Relaxed structures: In2Al5P4As3

In In2Al5P4As3, every In atom was replaced by Ga or Sb. Each began in the structure of In2Al5P4As3, and the atoms and the lattice relaxed within its symmetry.

In2Al5P4As3 (R3m), relaxed in PBEsol (VASP):
{"group": "R3m", "cell": {"a": 4.005, "c": 69.047}, "sites": [["Al", "3a", 0, 0, 0.1444], ["Al", "3a", 0, 0, 0.2873], ["Al", "3a", 0, 0, 0.4302], ["Al", "3a", 0, 0, 0.856], ["Al", "3a", 0, 0, 0.9988], ["As", "3a", 0, 0, 0.1088], ["As", "3a", 0, 0, 0.252], ["As", "3a", 0, 0, 0.3949], ["In", "3a", 0, 0, 0.5698], ["In", "3a", 0, 0, 0.7127], ["P", "3a", 0, 0, 0.533], ["P", "3a", 0, 0, 0.6759], ["P", "3a", 0, 0, 0.8216], ["P", "3a", 0, 0, 0.9644]]}

Ga2Al5P4As3 (R3m), relaxed in r2SCAN (VASP):
{"group": "R3m", "cell": {"a": 3.928, "c": 67.362}, "sites": [["Al", "3a", 0, 0, 0.0003], ["Al", "3a", 0, 0, 0.1424], ["Al", "3a", 0, 0, 0.5714], ["Al", "3a", 0, 0, 0.7135], ["Al", "3a", 0, 0, 0.8556], ["As", "3a", 0, 0, 0.6078], ["As", "3a", 0, 0, 0.7499], ["As", "3a", 0, 0, 0.8921], ["Ga", "3a", 0, 0, 0.2873], ["Ga", "3a", 0, 0, 0.4294], ["P", "3a", 0, 0, 0.0356], ["P", "3a", 0, 0, 0.1777], ["P", "3a", 0, 0, 0.3224], ["P", "3a", 0, 0, 0.4645]]}

Ga2Al5P4As3 (R3m), relaxed in PBEsol (VASP):
{"group": "R3m", "cell": {"a": 3.927, "c": 67.336}, "sites": [["Al", "3a", 0, 0, 0.1445], ["Al", "3a", 0, 0, 0.2865], ["Al", "3a", 0, 0, 0.4285], ["Al", "3a", 0, 0, 0.8577], ["Al", "3a", 0, 0, 0.9997], ["As", "3a", 0, 0, 0.108], ["As", "3a", 0, 0, 0.25], ["As", "3a", 0, 0, 0.3921], ["Ga", "3a", 0, 0, 0.5706], ["Ga", "3a", 0, 0, 0.7126], ["P", "3a", 0, 0, 0.5355], ["P", "3a", 0, 0, 0.6775], ["P", "3a", 0, 0, 0.8224], ["P", "3a", 0, 0, 0.9644]]}

Sb2Al5P4As3 (R3m), unstable to distortion according to a learned potential, relaxed in PBEsol (VASP):
{"group": "R3m", "cell": {"a": 3.914, "c": 75.235}, "sites": [["Al", "3a", 0, 0, 0.0032], ["Al", "3a", 0, 0, 0.1475], ["Al", "3a", 0, 0, 0.5666], ["Al", "3a", 0, 0, 0.7112], ["Al", "3a", 0, 0, 0.8556], ["As", "3a", 0, 0, 0.5999], ["As", "3a", 0, 0, 0.745], ["As", "3a", 0, 0, 0.8889], ["P", "3a", 0, 0, 0.0357], ["P", "3a", 0, 0, 0.1795], ["P", "3a", 0, 0, 0.3274], ["P", "3a", 0, 0, 0.4714], ["Sb", "3a", 0, 0, 0.2865], ["Sb", "3a", 0, 0, 0.4315]]}

Ga2Al5P4As3 (R3m), held on the lattice of In2Al5P4As3, relaxed in r2SCAN (VASP):
{"group": "R3m", "cell": {"a": 4.008, "c": 69.16}, "sites": [["Al", "3a", 0, 0, 0.0004], ["Al", "3a", 0, 0, 0.1424], ["Al", "3a", 0, 0, 0.5714], ["Al", "3a", 0, 0, 0.7135], ["Al", "3a", 0, 0, 0.8556], ["As", "3a", 0, 0, 0.6078], ["As", "3a", 0, 0, 0.7499], ["As", "3a", 0, 0, 0.8921], ["Ga", "3a", 0, 0, 0.2874], ["Ga", "3a", 0, 0, 0.4294], ["P", "3a", 0, 0, 0.0355], ["P", "3a", 0, 0, 0.1776], ["P", "3a", 0, 0, 0.3224], ["P", "3a", 0, 0, 0.4645]]}

Ga2Al5P4As3 (R3m), held on the lattice of In2Al5P4As3, relaxed in PBEsol (VASP):
{"group": "R3m", "cell": {"a": 4.006, "c": 69.035}, "sites": [["Al", "3a", 0, 0, 0.1445], ["Al", "3a", 0, 0, 0.2865], ["Al", "3a", 0, 0, 0.4285], ["Al", "3a", 0, 0, 0.8576], ["Al", "3a", 0, 0, 0.9996], ["As", "3a", 0, 0, 0.108], ["As", "3a", 0, 0, 0.25], ["As", "3a", 0, 0, 0.3921], ["Ga", "3a", 0, 0, 0.5705], ["Ga", "3a", 0, 0, 0.7126], ["P", "3a", 0, 0, 0.5356], ["P", "3a", 0, 0, 0.6776], ["P", "3a", 0, 0, 0.8225], ["P", "3a", 0, 0, 0.9645]]}
